Relaxed structures: Sc3RuAg2

A uniaxial stress strained Sc3RuAg2 along [001]. Positive strain is tensile. Indices refer to the conventional cell of the ordered crystal (P4/mmm). The atoms and the rest of the lattice relaxed, so that the only stress is the imposed one.

Sc3RuAg2 (P4/mmm), relaxed in vdW-DF3-opt2 (Quantum ESPRESSO):
{"group": "P4/mmm", "cell": {"a": 3.273, "c": 10.302}, "sites": [["Ag", "2h", 0.5, 0.5, 0.1747], ["Ru", "1d", 0.5, 0.5, 0.5], ["Sc", "1a", 0, 0, 0], ["Sc", "2g", 0, 0, 0.353]]}

Sc3RuAg2 (P4/mmm), relaxed in rev-vdW-DF2 (VASP):
{"group": "P4/mmm", "cell": {"a": 3.278, "c": 10.309}, "sites": [["Ag", "2h", 0.5, 0.5, 0.1746], ["Ru", "1d", 0.5, 0.5, 0.5], ["Sc", "1a", 0, 0, 0], ["Sc", "2g", 0, 0, 0.3529]]}

Sc3RuAg2 (P4/mmm), relaxed in LAK (VASP):
{"group": "P4/mmm", "cell": {"a": 3.338, "c": 10.652}, "sites": [["Ag", "2h", 0.5, 0.5, 0.1768], ["Ru", "1d", 0.5, 0.5, 0.5], ["Sc", "1a", 0, 0, 0], ["Sc", "2g", 0, 0, 0.3558]]}

Sc3RuAg2 (P4/mmm), relaxed in HSE06 (our DFT code):
{"group": "P4/mmm", "cell": {"a": 3.265, "c": 10.625}, "sites": [["Ag", "2h", 0.5, 0.5, 0.1781], ["Ru", "1d", 0.5, 0.5, 0.5], ["Sc", "1a", 0, 0, 0], ["Sc", "2g", 0, 0, 0.358]]}

Sc3RuAg2 (P4/mmm), relaxed in HSEsol (our DFT code):
{"group": "P4/mmm", "cell": {"a": 3.234, "c": 10.487}, "sites": [["Ag", "2h", 0.5, 0.5, 0.1783], ["Ru", "1d", 0.5, 0.5, 0.5], ["Sc", "1a", 0, 0, 0], ["Sc", "2g", 0, 0, 0.357]]}

Sc3RuAg2 (P4/mmm), -1% uniaxial strain along [001], relaxed in r2SCAN (our DFT code):
{"group": "P4/mmm", "cell": {"a": 3.296, "c": 10.261}, "sites": [["Ag", "2h", 0.5, 0.5, 0.175], ["Ru", "1d", 0.5, 0.5, 0.5], ["Sc", "1a", 0, 0, 0], ["Sc", "2g", 0, 0, 0.3528]]}

Sc3RuAg2 (P4/mmm), -1% uniaxial strain along [001], relaxed in PBEsol (our DFT code):
{"group": "P4/mmm", "cell": {"a": 3.267, "c": 10.151}, "sites": [["Ag", "2h", 0.5, 0.5, 0.1747], ["Ru", "1d", 0.5, 0.5, 0.5], ["Sc", "1a", 0, 0, 0], ["Sc", "2g", 0, 0, 0.3521]]}

Sc3RuAg2 (P4/mmm), -1% uniaxial strain along [001], relaxed in vdW-DF3-opt2 (Quantum ESPRESSO):
{"group": "P4/mmm", "cell": {"a": 3.283, "c": 10.199}, "sites": [["Ag", "2h", 0.5, 0.5, 0.1744], ["Ru", "1d", 0.5, 0.5, 0.5], ["Sc", "1a", 0, 0, 0], ["Sc", "2g", 0, 0, 0.3522]]}

Sc3RuAg2 (P4/mmm), -1% uniaxial strain along [001], relaxed in rev-vdW-DF2 (VASP):
{"group": "P4/mmm", "cell": {"a": 3.288, "c": 10.205}, "sites": [["Ag", "2h", 0.5, 0.5, 0.1744], ["Ru", "1d", 0.5, 0.5, 0.5], ["Sc", "1a", 0, 0, 0], ["Sc", "2g", 0, 0, 0.3521]]}

Sc3RuAg2 (P4/mmm), -1% uniaxial strain along [001], relaxed in LAK (VASP):
{"group": "P4/mmm", "cell": {"a": 3.346, "c": 10.546}, "sites": [["Ag", "2h", 0.5, 0.5, 0.1766], ["Ru", "1d", 0.5, 0.5, 0.5], ["Sc", "1a", 0, 0, 0], ["Sc", "2g", 0, 0, 0.3548]]}

Sc3RuAg2 (P4/mmm), -1% uniaxial strain along [001], relaxed in HSE06 (our DFT code):
{"group": "P4/mmm", "cell": {"a": 3.275, "c": 10.517}, "sites": [["Ag", "2h", 0.5, 0.5, 0.1778], ["Ru", "1d", 0.5, 0.5, 0.5], ["Sc", "1a", 0, 0, 0], ["Sc", "2g", 0, 0, 0.3571]]}

Sc3RuAg2 (P4/mmm), -1% uniaxial strain along [001], relaxed in HSEsol (our DFT code):
{"group": "P4/mmm", "cell": {"a": 3.244, "c": 10.381}, "sites": [["Ag", "2h", 0.5, 0.5, 0.1778], ["Ru", "1d", 0.5, 0.5, 0.5], ["Sc", "1a", 0, 0, 0], ["Sc", "2g", 0, 0, 0.3561]]}

Sc3RuAg2 (P4/mmm), +1% uniaxial strain along [001], relaxed in r2SCAN (our DFT code):
{"group": "P4/mmm", "cell": {"a": 3.277, "c": 10.468}, "sites": [["Ag", "2h", 0.5, 0.5, 0.1756], ["Ru", "1d", 0.5, 0.5, 0.5], ["Sc", "1a", 0, 0, 0], ["Sc", "2g", 0, 0, 0.3545]]}

Sc3RuAg2 (P4/mmm), +1% uniaxial strain along [001], relaxed in PBEsol (our DFT code):
{"group": "P4/mmm", "cell": {"a": 3.246, "c": 10.356}, "sites": [["Ag", "2h", 0.5, 0.5, 0.1752], ["Ru", "1d", 0.5, 0.5, 0.5], ["Sc", "1a", 0, 0, 0], ["Sc", "2g", 0, 0, 0.3537]]}

Sc3RuAg2 (P4/mmm), +1% uniaxial strain along [001], relaxed in vdW-DF3-opt2 (Quantum ESPRESSO):
{"group": "P4/mmm", "cell": {"a": 3.262, "c": 10.405}, "sites": [["Ag", "2h", 0.5, 0.5, 0.1749], ["Ru", "1d", 0.5, 0.5, 0.5], ["Sc", "1a", 0, 0, 0], ["Sc", "2g", 0, 0, 0.3538]]}

Sc3RuAg2 (P4/mmm), +1% uniaxial strain along [001], relaxed in rev-vdW-DF2 (VASP):
{"group": "P4/mmm", "cell": {"a": 3.268, "c": 10.412}, "sites": [["Ag", "2h", 0.5, 0.5, 0.1748], ["Ru", "1d", 0.5, 0.5, 0.5], ["Sc", "1a", 0, 0, 0], ["Sc", "2g", 0, 0, 0.3537]]}

Sc3RuAg2 (P4/mmm), +1% uniaxial strain along [001], relaxed in LAK (VASP):
{"group": "P4/mmm", "cell": {"a": 3.329, "c": 10.759}, "sites": [["Ag", "2h", 0.5, 0.5, 0.1766], ["Ru", "1d", 0.5, 0.5, 0.5], ["Sc", "1a", 0, 0, 0], ["Sc", "2g", 0, 0, 0.3567]]}

Sc3RuAg2 (P4/mmm), +1% uniaxial strain along [001], relaxed in HSE06 (our DFT code):
{"group": "P4/mmm", "cell": {"a": 3.257, "c": 10.73}, "sites": [["Ag", "2h", 0.5, 0.5, 0.1778], ["Ru", "1d", 0.5, 0.5, 0.5], ["Sc", "1a", 0, 0, 0], ["Sc", "2g", 0, 0, 0.3588]]}

Sc3RuAg2 (P4/mmm), +1% uniaxial strain along [001], relaxed in HSEsol (our DFT code):
{"group": "P4/mmm", "cell": {"a": 3.226, "c": 10.59}, "sites": [["Ag", "2h", 0.5, 0.5, 0.1781], ["Ru", "1d", 0.5, 0.5, 0.5], ["Sc", "1a", 0, 0, 0], ["Sc", "2g", 0, 0, 0.3578]]}

Sc3RuAg2 (P4/mmm), +2% uniaxial strain along [001], relaxed in r2SCAN (our DFT code):
{"group": "P4/mmm", "cell": {"a": 3.267, "c": 10.572}, "sites": [["Ag", "2h", 0.5, 0.5, 0.1757], ["Ru", "1d", 0.5, 0.5, 0.5], ["Sc", "1a", 0, 0, 0], ["Sc", "2g", 0, 0, 0.3554]]}

Sc3RuAg2 (P4/mmm), +2% uniaxial strain along [001], relaxed in PBEsol (our DFT code):
{"group": "P4/mmm", "cell": {"a": 3.235, "c": 10.458}, "sites": [["Ag", "2h", 0.5, 0.5, 0.1753], ["Ru", "1d", 0.5, 0.5, 0.5], ["Sc", "1a", 0, 0, 0], ["Sc", "2g", 0, 0, 0.3545]]}

Sc3RuAg2 (P4/mmm), +2% uniaxial strain along [001], relaxed in vdW-DF3-opt2 (Quantum ESPRESSO):
{"group": "P4/mmm", "cell": {"a": 3.251, "c": 10.508}, "sites": [["Ag", "2h", 0.5, 0.5, 0.1749], ["Ru", "1d", 0.5, 0.5, 0.5], ["Sc", "1a", 0, 0, 0], ["Sc", "2g", 0, 0, 0.3546]]}

Sc3RuAg2 (P4/mmm), +2% uniaxial strain along [001], relaxed in rev-vdW-DF2 (VASP):
{"group": "P4/mmm", "cell": {"a": 3.257, "c": 10.515}, "sites": [["Ag", "2h", 0.5, 0.5, 0.1748], ["Ru", "1d", 0.5, 0.5, 0.5], ["Sc", "1a", 0, 0, 0], ["Sc", "2g", 0, 0, 0.3545]]}

Sc3RuAg2 (P4/mmm), +2% uniaxial strain along [001], relaxed in LAK (VASP):
{"group": "P4/mmm", "cell": {"a": 3.319, "c": 10.866}, "sites": [["Ag", "2h", 0.5, 0.5, 0.1765], ["Ru", "1d", 0.5, 0.5, 0.5], ["Sc", "1a", 0, 0, 0], ["Sc", "2g", 0, 0, 0.3576]]}

Sc3RuAg2 (P4/mmm), +2% uniaxial strain along [001], relaxed in HSE06 (our DFT code):
{"group": "P4/mmm", "cell": {"a": 3.249, "c": 10.836}, "sites": [["Ag", "2h", 0.5, 0.5, 0.1774], ["Ru", "1d", 0.5, 0.5, 0.5], ["Sc", "1a", 0, 0, 0], ["Sc", "2g", 0, 0, 0.3596]]}

Sc3RuAg2 (P4/mmm), +2% uniaxial strain along [001], relaxed in HSEsol (our DFT code):
{"group": "P4/mmm", "cell": {"a": 3.217, "c": 10.695}, "sites": [["Ag", "2h", 0.5, 0.5, 0.1777], ["Ru", "1d", 0.5, 0.5, 0.5], ["Sc", "1a", 0, 0, 0], ["Sc", "2g", 0, 0, 0.3586]]}

Sc3RuAg2 (P4/mmm), +2% uniaxial strain along [001], other dimensions held, relaxed in r2SCAN (our DFT code):
{"group": "P4/mmm", "cell": {"a": 3.286, "c": 10.572}, "sites": [["Ag", "2h", 0.5, 0.5, 0.1756], ["Ru", "1d", 0.5, 0.5, 0.5], ["Sc", "1a", 0, 0, 0], ["Sc", "2g", 0, 0, 0.3554]]}

Sc3RuAg2 (P4/mmm), +2% uniaxial strain along [001], other dimensions held, relaxed in PBEsol (our DFT code):
{"group": "P4/mmm", "cell": {"a": 3.257, "c": 10.458}, "sites": [["Ag", "2h", 0.5, 0.5, 0.1752], ["Ru", "1d", 0.5, 0.5, 0.5], ["Sc", "1a", 0, 0, 0], ["Sc", "2g", 0, 0, 0.3546]]}

Sc3RuAg2 (P4/mmm), +2% uniaxial strain along [001], other dimensions held, relaxed in vdW-DF3-opt2 (Quantum ESPRESSO):
{"group": "P4/mmm", "cell": {"a": 3.273, "c": 10.508}, "sites": [["Ag", "2h", 0.5, 0.5, 0.1749], ["Ru", "1d", 0.5, 0.5, 0.5], ["Sc", "1a", 0, 0, 0], ["Sc", "2g", 0, 0, 0.3547]]}

Sc3RuAg2 (P4/mmm), +2% uniaxial strain along [001], other dimensions held, relaxed in rev-vdW-DF2 (VASP):
{"group": "P4/mmm", "cell": {"a": 3.278, "c": 10.515}, "sites": [["Ag", "2h", 0.5, 0.5, 0.1747], ["Ru", "1d", 0.5, 0.5, 0.5], ["Sc", "1a", 0, 0, 0], ["Sc", "2g", 0, 0, 0.3546]]}

Sc3RuAg2 (P4/mmm), +2% uniaxial strain along [001], other dimensions held, relaxed in LAK (VASP):
{"group": "P4/mmm", "cell": {"a": 3.338, "c": 10.866}, "sites": [["Ag", "2h", 0.5, 0.5, 0.1765], ["Ru", "1d", 0.5, 0.5, 0.5], ["Sc", "1a", 0, 0, 0], ["Sc", "2g", 0, 0, 0.3578]]}

Sc3RuAg2 (P4/mmm), +2% uniaxial strain along [001], other dimensions held, relaxed in HSE06 (our DFT code):
{"group": "P4/mmm", "cell": {"a": 3.266, "c": 10.836}, "sites": [["Ag", "2h", 0.5, 0.5, 0.1775], ["Ru", "1d", 0.5, 0.5, 0.5], ["Sc", "1a", 0, 0, 0], ["Sc", "2g", 0, 0, 0.3597]]}

Sc3RuAg2 (P4/mmm), +2% uniaxial strain along [001], other dimensions held, relaxed in HSEsol (our DFT code):
{"group": "P4/mmm", "cell": {"a": 3.234, "c": 10.695}, "sites": [["Ag", "2h", 0.5, 0.5, 0.1778], ["Ru", "1d", 0.5, 0.5, 0.5], ["Sc", "1a", 0, 0, 0], ["Sc", "2g", 0, 0, 0.3587]]}
